Ir8Ag5Rh (Amm2)

This crystal was modelled from Ir4Rh3 (I4/mmm) by replacing 83.3% of the Rh by Ag in an ordered pattern.

We optimised the atoms and lattice with plane-wave r2SCAN, keeping the symmetry. We then ran the hybrid HSE06 on the result. For comparison we relaxed it with PBEsol and the machine-learned potential PET-OMat-S.

Computing times, on virtual CPUs of a shared AMD EPYC server
Method | k-points | One run
r2SCAN | 8×9×8 | 5.1 min on 2 CPUs
PBEsol | 8×9×8 | 3.7 min on 2 CPUs
r2SCAN+SOC | 8×9×8 | 3.9 min on 12 CPUs
HSE06 | 8×9×8 | 3.4 min on 16 CPUs
PET-OMat-S | n/a | under 1 s on 1 CPU
One run is the wall time to compute the 14-atom cell from scratch, at fixed geometry with those k-points, plus any analysis of its bands, orbitals and charges, which differs between methods.

HSE06 tends to make a metal's bands too wide and its moments too large, so a GGA is often nearer to measurement. The density of states is a broadened average over interpolated bands, and can be 20% or more from the value at the Fermi level itself.

The crystal is orthorhombic (Amm2). Its primitive cell in extended XYZ format, in Å:
14
Lattice="2.7468 2.7468 0 2.7457 -2.7457 0 1.3734 1.3734 -14.1889" pbc="T T T"
Ag 1.373 1.373 -14.17
Ag 4.12 1.374 -14.17
Ag 1.373 1.373 -6.068
Ag 4.12 1.374 -6.067
Ag 2.746 0.001 -8.136
Rh 2.747 2.747 -8.337
Ir 1.373 1.373 -10.227
Ir 4.12 1.374 -10.224
Ir 2.746 0.001 -3.89
Ir 2.747 2.747 -3.904
Ir 1.373 1.373 -2.156
Ir 4.12 1.374 -2.155
Ir 2.746 0.001 -11.985
Ir 2.747 2.747 -12.022

At 0 K, PET-OMat-S finds no imaginary vibration in a supercell of 56 atoms. In r2SCAN it is unstable against its elements.

Method | Formation energy (eV/atom) | Volume per atom (Å³) | Bulk modulus (GPa) | Density of states within 0.4 eV of E_F (states/eV per atom)
r2SCAN | 0.251 | 15.29 | n/a | 0.85
HSE06 | n/a | n/a | n/a | 0.61
PBEsol | 0.247 | 14.96 | n/a | 0.90
PET-OMat-S | 0.232 | 15.63 | 184 | n/a

It has no band gap in r2SCAN, and the states at the Fermi level are mainly Ir d. It has none in HSE06 either.